Relaxed structures: CsScS2

Films of CsScS2 with (11-20) faces were cut to different thicknesses. Each has the bulk's composition, and bare surfaces. Indices refer to the conventional cell of the ordered crystal (R3m). The in-plane lattice was held at the bulk's, and all atoms relaxed.

CsScS2 (R3m), relaxed in r2SCAN+rVV10+SOC:
{"group": "R3m", "cell": {"a": 3.846, "c": 23.944}, "sites": [["Cs", "3a", 0, 0, 0.0002], ["S", "3a", 0, 0, 0.5599], ["S", "3a", 0, 0, 0.777], ["Sc", "3a", 0, 0, 0.1685]]}

The (11-20) surface of CsScS2 (R3m), 5.7 Å film, relaxed in HSE06:
12
Lattice="8.2935 -0.0017 0 -1.8054 6.457 0 0 0 16.8203" pbc="T T F"
Cs -0.77 3.463 5.716
S 4.155 4.374 6.403
S 1.003 6.28 6.426
Sc 3.478 2.114 6.848
S 5.273 1.377 8.41
S 1.648 2.881 8.41
Sc 2.563 5.349 8.41
Cs 6.471 6.243 8.41
Sc 3.478 2.114 9.972
S 4.155 4.374 10.417
S 1.003 6.28 10.394
Cs -0.77 3.463 11.104

The (11-20) surface of CsScS2 (R3m), 5.7 Å film, relaxed in PBEsol:
12
Lattice="8.1906 -0.0002 0 -1.7819 6.3729 0 0 0 16.8203" pbc="T T F"
Cs -0.776 3.381 5.829
S 4.116 4.353 6.437
S 0.985 6.179 6.453
Sc 3.435 2.093 6.854
S 5.229 1.388 8.41
S 1.616 2.835 8.41
Sc 2.539 5.286 8.41
Cs 6.397 6.165 8.41
Sc 3.435 2.093 9.966
S 4.116 4.353 10.383
S 0.985 6.179 10.367
Cs -0.776 3.381 10.991

The (11-20) surface of CsScS2 (R3m), 5.7 Å film, relaxed in r2SCAN:
12
Lattice="8.3233 0.007 0 -1.8051 6.456 0 0 0 16.8203" pbc="T T F"
Cs -0.768 3.413 5.762
S 4.173 4.397 6.407
S 1.012 6.289 6.426
Sc 3.492 2.13 6.845
S 5.298 1.401 8.41
S 1.658 2.89 8.41
Sc 2.575 5.365 8.41
Cs 6.502 6.236 8.41
Sc 3.492 2.13 9.975
S 4.173 4.397 10.414
S 1.012 6.289 10.395
Cs -0.768 3.413 11.058

The (11-20) surface of CsScS2 (R3m), 5.7 Å film, relaxed in r2SCAN+rVV10+SOC:
12
Lattice="8.2827 0.0095 0 -1.7944 6.4176 0 0 0 16.8203" pbc="T T F"
Cs -0.768 3.356 5.811
S 4.159 4.393 6.413
S 1.002 6.252 6.43
Sc 3.476 2.126 6.844
S 5.285 1.411 8.41
S 1.643 2.877 8.41
Sc 2.567 5.343 8.41
Cs 6.478 6.191 8.41
Sc 3.476 2.126 9.976
S 4.159 4.393 10.407
S 1.002 6.252 10.391
Cs -0.768 3.356 11.009

The (11-20) surface of CsScS2 (R3m), 9.6 Å film, relaxed in HSE06:
20
Lattice="8.2935 -0.0017 0 -1.8054 6.457 0 0 0 20.6406" pbc="T T F"
Cs -0.634 3.523 5.539
S 1.046 6.31 6.344
S 4.227 4.369 6.399
Sc 3.531 2.12 6.941
Cs 6.448 6.359 8.145
Sc 2.559 5.337 8.299
S 1.71 2.856 8.409
S 5.186 1.356 8.528
Sc 3.405 2.102 10.32
Cs 7.282 3.274 10.32
S 4.112 4.613 10.32
S 0.921 6.065 10.32
S 5.186 1.356 12.113
S 1.71 2.856 12.232
Sc 2.559 5.337 12.342
Cs 6.448 6.359 12.495
Sc 3.531 2.12 13.7
S 4.227 4.369 14.242
S 1.046 6.31 14.297
Cs -0.634 3.523 15.102

The (11-20) surface of CsScS2 (R3m), 9.6 Å film, relaxed in PBEsol:
20
Lattice="8.1906 -0.0002 0 -1.7819 6.3729 0 0 0 20.6406" pbc="T T F"
Cs -0.658 3.424 5.706
S 1.016 6.209 6.397
S 4.186 4.345 6.455
Sc 3.486 2.096 6.965
Cs 6.379 6.276 8.205
Sc 2.533 5.274 8.316
S 1.679 2.815 8.437
S 5.143 1.357 8.545
Sc 3.369 2.087 10.32
Cs 7.2 3.241 10.32
S 4.085 4.576 10.32
S 0.908 5.983 10.32
S 5.143 1.357 12.096
S 1.679 2.815 12.204
Sc 2.533 5.274 12.325
Cs 6.379 6.276 12.436
Sc 3.486 2.096 13.676
S 4.186 4.345 14.186
S 1.016 6.209 14.244
Cs -0.658 3.424 14.935

The (11-20) surface of CsScS2 (R3m), 9.6 Å film, relaxed in r2SCAN:
20
Lattice="8.3233 0.007 0 -1.8051 6.456 0 0 0 20.6406" pbc="T T F"
Cs -0.647 3.459 5.618
S 1.047 6.312 6.347
S 4.243 4.389 6.403
Sc 3.54 2.129 6.933
Cs 6.482 6.363 8.168
Sc 2.577 5.349 8.289
S 1.724 2.864 8.412
S 5.211 1.375 8.515
Sc 3.428 2.117 10.32
Cs 7.319 3.285 10.32
S 4.139 4.631 10.32
S 0.939 6.078 10.32
S 5.211 1.375 12.126
S 1.724 2.864 12.228
Sc 2.577 5.349 12.352
Cs 6.482 6.363 12.472
Sc 3.54 2.129 13.708
S 4.243 4.389 14.238
S 1.047 6.312 14.293
Cs -0.647 3.459 15.023

The (11-20) surface of CsScS2 (R3m), 9.6 Å film, relaxed in r2SCAN+rVV10+SOC:
20
Lattice="8.2827 0.0095 0 -1.7944 6.4176 0 0 0 20.6406" pbc="T T F"
Cs -0.669 3.384 5.714
S 4.227 4.383 6.419
S 1.029 6.269 6.367
Sc 3.52 2.123 6.934
Cs 6.459 6.324 8.202
Sc 2.569 5.327 8.294
S 1.715 2.849 8.426
S 5.202 1.384 8.512
Sc 3.422 2.117 10.32
Cs 7.292 3.271 10.32
S 4.135 4.618 10.32
S 0.94 6.047 10.32
S 5.202 1.384 12.129
S 1.715 2.849 12.215
Sc 2.569 5.327 12.347
Cs 6.459 6.324 12.439
Sc 3.52 2.123 13.706
S 4.227 4.383 14.222
S 1.029 6.269 14.274
Cs -0.669 3.384 14.927

The (11-20) surface of CsScS2 (R3m), 13.4 Å film, relaxed in HSE06:
28
Lattice="8.2935 -0.0017 0 -1.8054 6.457 0 0 0 24.461" pbc="T T F"
Cs -0.517 3.537 5.473
S 1.11 6.33 6.302
S 4.277 4.361 6.386
Sc 3.584 2.124 6.972
Cs 6.479 6.379 8.028
Sc 2.59 5.335 8.259
S 1.727 2.87 8.382
S 5.215 1.335 8.564
Cs 7.293 3.269 10.234
S 4.123 4.624 10.298
S 0.899 6.067 10.255
Sc 3.408 2.111 10.41
S 5.048 1.419 12.23
S 1.75 2.824 12.23
Sc 2.496 5.35 12.23
Cs 6.381 6.438 12.23
Sc 3.408 2.111 14.051
Cs 7.293 3.269 14.227
S 4.123 4.624 14.163
S 0.899 6.067 14.206
S 5.215 1.335 15.897
S 1.727 2.87 16.079
Sc 2.59 5.335 16.202
Cs 6.479 6.379 16.433
Sc 3.584 2.124 17.489
S 4.277 4.361 18.075
S 1.11 6.33 18.159
Cs -0.517 3.537 18.988

The (11-20) surface of CsScS2 (R3m), 13.4 Å film, relaxed in PBEsol:
28
Lattice="8.1906 -0.0002 0 -1.7819 6.3729 0 0 0 24.461" pbc="T T F"
Cs -0.571 3.435 5.67
S 1.071 6.225 6.381
S 4.228 4.334 6.462
Sc 3.532 2.096 7.019
Cs 6.406 6.288 8.126
Sc 2.56 5.27 8.298
S 1.695 2.824 8.44
S 5.171 1.337 8.599
Cs 7.213 3.232 10.28
S 4.101 4.583 10.32
S 0.888 5.988 10.279
Sc 3.376 2.095 10.427
S 5.018 1.414 12.23
S 1.724 2.793 12.23
Sc 2.478 5.291 12.23
Cs 6.322 6.36 12.23
Sc 3.376 2.095 14.034
S 4.101 4.583 14.141
Cs 7.213 3.232 14.18
S 0.888 5.988 14.182
S 5.171 1.337 15.862
S 1.695 2.824 16.021
Sc 2.56 5.27 16.163
Cs 6.406 6.288 16.335
Sc 3.532 2.096 17.442
S 4.228 4.334 17.999
S 1.071 6.225 18.08
Cs -0.571 3.435 18.791

The (11-20) surface of CsScS2 (R3m), 13.4 Å film, relaxed in r2SCAN:
28
Lattice="8.3233 0.007 0 -1.8051 6.456 0 0 0 24.461" pbc="T T F"
Cs -0.554 3.471 5.554
S 1.105 6.328 6.306
S 4.287 4.378 6.387
Sc 3.588 2.13 6.963
Cs 6.511 6.375 8.06
Sc 2.605 5.345 8.245
S 1.739 2.874 8.388
S 5.241 1.354 8.545
Cs 7.331 3.278 10.248
S 4.153 4.639 10.295
S 0.92 6.078 10.258
Sc 3.433 2.125 10.408
S 5.079 1.435 12.23
S 1.773 2.834 12.23
Sc 2.522 5.362 12.23
Cs 6.421 6.452 12.23
Sc 3.433 2.125 14.053
Cs 7.331 3.278 14.213
S 4.153 4.639 14.166
S 0.92 6.078 14.203
S 5.241 1.354 15.916
S 1.739 2.874 16.073
Sc 2.605 5.345 16.216
Cs 6.511 6.375 16.4
Sc 3.588 2.13 17.498
S 4.287 4.378 18.074
S 1.105 6.328 18.154
Cs -0.554 3.471 18.907

The (11-20) surface of CsScS2 (R3m), 13.4 Å film, relaxed in r2SCAN+rVV10+SOC:
28
Lattice="8.2827 0.0095 0 -1.7944 6.4176 0 0 0 24.461" pbc="T T F"
Cs -0.599 3.392 5.669
S 1.079 6.281 6.339
S 4.264 4.37 6.411
Sc 3.561 2.121 6.972
Cs 6.484 6.329 8.115
Sc 2.594 5.321 8.261
S 1.727 2.856 8.418
S 5.231 1.364 8.546
Cs 7.305 3.261 10.276
S 4.155 4.626 10.302
S 0.921 6.046 10.27
Sc 3.428 2.123 10.411
S 5.077 1.437 12.23
S 1.771 2.824 12.23
Sc 2.525 5.339 12.23
Cs 6.406 6.422 12.23
Sc 3.428 2.123 14.05
Cs 7.305 3.261 14.185
S 4.155 4.626 14.159
S 0.921 6.046 14.191
S 5.231 1.364 15.915
S 1.727 2.856 16.043
Sc 2.594 5.321 16.2
Cs 6.484 6.329 16.346
Sc 3.561 2.121 17.489
S 4.264 4.37 18.05
S 1.079 6.281 18.122
Cs -0.599 3.392 18.792

The (11-20) surface of CsScS2 (R3m), 17.2 Å film, relaxed in HSE06:
36
Lattice="8.2935 -0.0017 0 -1.8054 6.457 0 0 0 28.2813" pbc="T T F"
Cs -0.457 3.542 5.438
S 1.152 6.337 6.273
S 4.315 4.358 6.367
Sc 3.622 2.125 6.968
Cs -1.783 6.39 7.975
Sc 2.62 5.334 8.233
S 1.753 2.873 8.357
S 5.247 1.329 8.562
Cs 7.318 3.278 10.19
S 0.922 6.072 10.22
S 4.142 4.62 10.277
Sc 3.432 2.113 10.425
Cs 6.389 6.448 12.119
S 1.762 2.832 12.22
Sc 2.504 5.354 12.192
S 5.051 1.421 12.252
Sc 3.396 2.127 14.141
Cs 7.282 3.232 14.141
S 4.126 4.656 14.141
S 0.862 6.061 14.141
S 5.051 1.421 16.03
S 1.762 2.832 16.061
Sc 2.504 5.354 16.089
Cs 6.389 6.448 16.162
Sc 3.432 2.113 17.857
S 4.142 4.62 18.004
Cs 7.318 3.278 18.091
S 0.922 6.072 18.061
S 5.247 1.329 19.72
S 1.753 2.873 19.924
Sc 2.62 5.334 20.048
Cs -1.783 6.39 20.306
Sc 3.622 2.125 21.314
S 4.315 4.358 21.914
S 1.152 6.337 22.008
Cs -0.457 3.542 22.843

The (11-20) surface of CsScS2 (R3m), 17.2 Å film, relaxed in PBEsol:
36
Lattice="8.1906 -0.0002 0 -1.7819 6.3729 0 0 0 28.2813" pbc="T T F"
Cs -0.522 3.437 5.661
S 1.107 6.228 6.38
S 4.26 4.329 6.469
Sc 3.566 2.095 7.038
Cs -1.757 6.292 8.104
Sc 2.587 5.266 8.296
S 1.719 2.824 8.444
S 5.199 1.328 8.62
Cs 7.233 3.237 10.268
S 4.117 4.578 10.324
S 0.907 5.991 10.271
Sc 3.395 2.096 10.464
S 1.736 2.799 12.245
Sc 2.485 5.294 12.214
Cs 6.327 6.369 12.154
S 5.019 1.416 12.271
Sc 3.367 2.109 14.141
Cs 7.206 3.199 14.141
S 4.107 4.609 14.141
S 0.85 5.987 14.141
S 5.019 1.416 16.01
S 1.736 2.799 16.036
Sc 2.485 5.294 16.067
Cs 6.327 6.369 16.128
Sc 3.395 2.096 17.817
Cs 7.233 3.237 18.014
S 4.117 4.578 17.958
S 0.907 5.991 18.011
S 5.199 1.328 19.661
S 1.719 2.824 19.837
Sc 2.587 5.266 19.985
Cs -1.757 6.292 20.177
Sc 3.566 2.095 21.243
S 4.26 4.329 21.813
S 1.107 6.228 21.902
Cs -0.522 3.437 22.621

The (11-20) surface of CsScS2 (R3m), 17.2 Å film, relaxed in r2SCAN:
36
Lattice="8.3233 0.007 0 -1.8051 6.456 0 0 0 28.2813" pbc="T T F"
Cs -0.503 3.474 5.518
S 1.143 6.332 6.279
S 4.321 4.373 6.368
Sc 3.623 2.128 6.957
Cs 6.54 6.38 8.011
Sc 2.633 5.342 8.218
S 1.763 2.875 8.364
S 5.27 1.345 8.54
Cs 7.352 3.283 10.207
S 0.94 6.081 10.224
S 4.17 4.634 10.274
Sc 3.453 2.125 10.422
Cs 6.428 6.461 12.124
S 5.082 1.435 12.248
S 1.784 2.841 12.22
Sc 2.529 5.365 12.189
Sc 3.422 2.138 14.141
Cs 7.323 3.246 14.141
S 4.159 4.669 14.141
S 0.883 6.071 14.141
S 5.082 1.435 16.034
S 1.784 2.841 16.061
Sc 2.529 5.365 16.092
Cs 6.428 6.461 16.157
Sc 3.453 2.125 17.859
S 4.17 4.634 18.007
Cs 7.352 3.283 18.075
S 0.94 6.081 18.057
S 5.27 1.345 19.742
S 1.763 2.875 19.917
Sc 2.633 5.342 20.063
Cs 6.54 6.38 20.27
Sc 3.623 2.128 21.324
S 4.321 4.373 21.913
S 1.143 6.332 22.003
Cs -0.503 3.474 22.763

The (11-20) surface of CsScS2 (R3m), 17.2 Å film, relaxed in r2SCAN+rVV10+SOC:
36
Lattice="8.2827 0.0095 0 -1.7944 6.4176 0 0 0 28.2813" pbc="T T F"
Cs -0.561 3.392 5.649
S 1.11 6.282 6.324
S 4.292 4.364 6.403
Sc 3.59 2.118 6.977
Cs 6.508 6.33 8.083
Sc 2.617 5.317 8.245
S 1.748 2.855 8.409
S 5.255 1.355 8.55
S 0.939 6.048 10.248
Cs 7.322 3.264 10.252
S 4.17 4.62 10.291
Sc 3.445 2.122 10.433
Cs 8.207 0.011 12.144
S 1.781 2.829 12.233
Sc 2.532 5.341 12.199
S 5.081 1.437 12.254
Sc 3.422 2.134 14.141
Cs 7.302 3.233 14.141
S 4.166 4.653 14.141
S 0.887 6.039 14.141
S 5.081 1.437 16.027
S 1.781 2.829 16.048
Cs 8.207 0.011 16.137
Sc 2.532 5.341 16.082
Sc 3.445 2.122 17.848
Cs 7.322 3.264 18.029
S 4.17 4.62 17.99
S 0.939 6.048 18.033
S 5.255 1.355 19.731
S 1.748 2.855 19.873
Sc 2.617 5.317 20.036
Cs 6.508 6.33 20.199
Sc 3.59 2.118 21.304
S 4.292 4.364 21.878
S 1.11 6.282 21.957
Cs -0.561 3.392 22.632
